Relaxed structures: Mg5VO6

Films of Mg5VO6 with (010) faces were cut to different thicknesses. Each has the bulk's composition, and bare surfaces. Indices refer to the conventional cell of the ordered crystal (C2/m). On the cubic axes of the simpler crystal in which Mg and V aren't told apart, (010) is of the type {110}. The in-plane lattice was held at the bulk's, and all atoms relaxed.

The (010) surface of Mg5VO6 (C2/m), 4.5 Å film, spin-polarized, relaxed in r2SCAN:
12
Lattice="5.1741 0 0 -1.7249 4.8801 0 0 0 16.0263" pbc="T T F"
Mg 0 0 6.572
O 3.422 1.182 6.646
Mg 1.725 2.44 6.572
O 0.027 3.699 6.646
V 2.587 0 8.013
O 0.865 1.218 8.013
Mg -0.862 2.44 8.013
O 2.584 3.662 8.013
O 3.422 1.182 9.38
O 0.027 3.699 9.38
Mg 0 0 9.455
Mg 1.725 2.44 9.455

The (010) surface of Mg5VO6 (C2/m), 4.5 Å film, spin-polarized, relaxed in PBEsol:
12
Lattice="5.1717 0 0 -1.7241 4.8776 0 0 0 16.0263" pbc="T T F"
Mg 0 0 6.558
Mg 1.724 2.439 6.558
O 3.411 1.167 6.652
O 0.037 3.711 6.652
V 2.586 0 8.013
O 0.879 1.207 8.013
Mg -0.862 2.439 8.013
O 2.569 3.67 8.013
O 3.411 1.167 9.374
O 0.037 3.711 9.374
Mg 0 0 9.468
Mg 1.724 2.439 9.468

The (010) surface of Mg5VO6 (C2/m), 9.0 Å film, spin-polarized, relaxed in r2SCAN:
24
Lattice="5.1741 0 0 -1.7249 4.8801 0 0 0 20.5078" pbc="T T F"
Mg 0 0 6.573
Mg 1.725 2.44 6.572
O 3.433 1.197 6.661
O 0.017 3.684 6.661
V 2.587 0 7.964
O 0.851 1.228 7.992
Mg -0.862 2.44 7.959
O 2.599 3.652 7.992
Mg 0 0 9.515
O 3.451 1.222 9.542
Mg 1.725 2.44 9.512
O -0.002 3.658 9.542
Mg 2.587 0 10.996
O 0.861 1.218 10.966
Mg -0.862 2.44 10.993
O 2.588 3.662 10.966
Mg 0 0 12.549
O 3.461 1.212 12.516
V 1.725 2.44 12.544
O -0.012 3.668 12.516
O 0.879 1.244 13.847
O 2.57 3.637 13.847
Mg 2.587 0 13.936
Mg -0.862 2.44 13.935

The (010) surface of Mg5VO6 (C2/m), 9.0 Å film, spin-polarized, relaxed in PBEsol (doubtful):
24
Lattice="5.1717 0 0 -1.7241 4.8776 0 0 0 20.5078" pbc="T T F"
Mg 0 0 6.53
Mg 1.724 2.439 6.529
O 3.415 1.173 6.693
O 0.032 3.704 6.693
V 2.586 0 7.954
O 0.866 1.217 7.994
Mg -0.862 2.439 7.97
O 2.582 3.661 7.994
Mg 0 0 9.502
O 3.446 1.212 9.535
Mg 1.724 2.439 9.501
O 0.001 3.666 9.535
Mg 2.586 0 11.006
O 0.863 1.227 10.973
Mg -0.862 2.439 11.005
O 2.584 3.651 10.973
Mg 0 0 12.538
O 3.444 1.222 12.514
O 0.004 3.656 12.514
V 1.724 2.439 12.554
O 0.894 1.265 13.814
O 2.553 3.612 13.814
Mg 2.586 0 13.979
Mg -0.862 2.439 13.978

The (010) surface of Mg5VO6 (C2/m), 13.4 Å film, spin-polarized, relaxed in r2SCAN:
36
Lattice="5.1741 0 0 -1.7249 4.8801 0 0 0 24.9894" pbc="T T F"
Mg 0 0 6.569
Mg 1.725 2.44 6.572
O 3.432 1.197 6.659
O 0.017 3.683 6.659
V 2.587 0 7.962
O 0.85 1.227 7.992
Mg -0.862 2.44 7.958
O 2.599 3.653 7.992
Mg 0 0 9.506
O 3.447 1.225 9.538
Mg 1.725 2.44 9.514
O 0.002 3.655 9.538
Mg 2.587 0 11
O 0.851 1.204 10.971
Mg -0.862 2.44 10.998
O 2.598 3.676 10.971
Mg 0 0 12.495
O 3.481 1.198 12.495
V 1.725 2.44 12.495
O -0.031 3.682 12.495
Mg 2.587 0 13.989
O 0.851 1.204 14.018
Mg -0.862 2.44 13.991
O 2.598 3.676 14.018
Mg 0 0 15.483
O 3.447 1.225 15.452
Mg 1.725 2.44 15.475
O 0.002 3.655 15.452
V 2.587 0 17.027
O 0.85 1.227 16.997
Mg -0.862 2.44 17.031
O 2.599 3.653 16.997
O 3.432 1.197 18.33
O 0.017 3.683 18.33
Mg 0 0 18.42
Mg 1.725 2.44 18.418

The (010) surface of Mg5VO6 (C2/m), 13.4 Å film, spin-polarized, relaxed in PBEsol:
36
Lattice="5.1717 0 0 -1.7241 4.8776 0 0 0 24.9894" pbc="T T F"
Mg 0 0 6.527
Mg 1.724 2.439 6.53
O 3.416 1.174 6.692
O 0.032 3.704 6.692
V 2.586 0 7.952
O 0.865 1.217 7.996
Mg -0.862 2.439 7.968
O 2.582 3.661 7.996
Mg 0 0 9.497
O 3.442 1.216 9.532
Mg 1.724 2.439 9.508
O 0.006 3.662 9.532
Mg 2.586 0 11.004
O 0.851 1.21 10.981
Mg -0.862 2.439 11.003
O 2.596 3.668 10.981
Mg 0 0 12.495
O 3.469 1.204 12.495
V 1.724 2.439 12.495
O -0.022 3.674 12.495
Mg 2.586 0 13.985
O 0.851 1.21 14.008
Mg -0.862 2.439 13.986
O 2.596 3.668 14.008
Mg 0 0 15.493
O 3.442 1.216 15.457
Mg 1.724 2.439 15.482
O 0.006 3.662 15.457
V 2.586 0 17.037
O 0.865 1.217 16.993
Mg -0.862 2.439 17.021
O 2.582 3.661 16.993
O 3.416 1.174 18.298
O 0.032 3.704 18.298
Mg 0 0 18.462
Mg 1.724 2.439 18.459
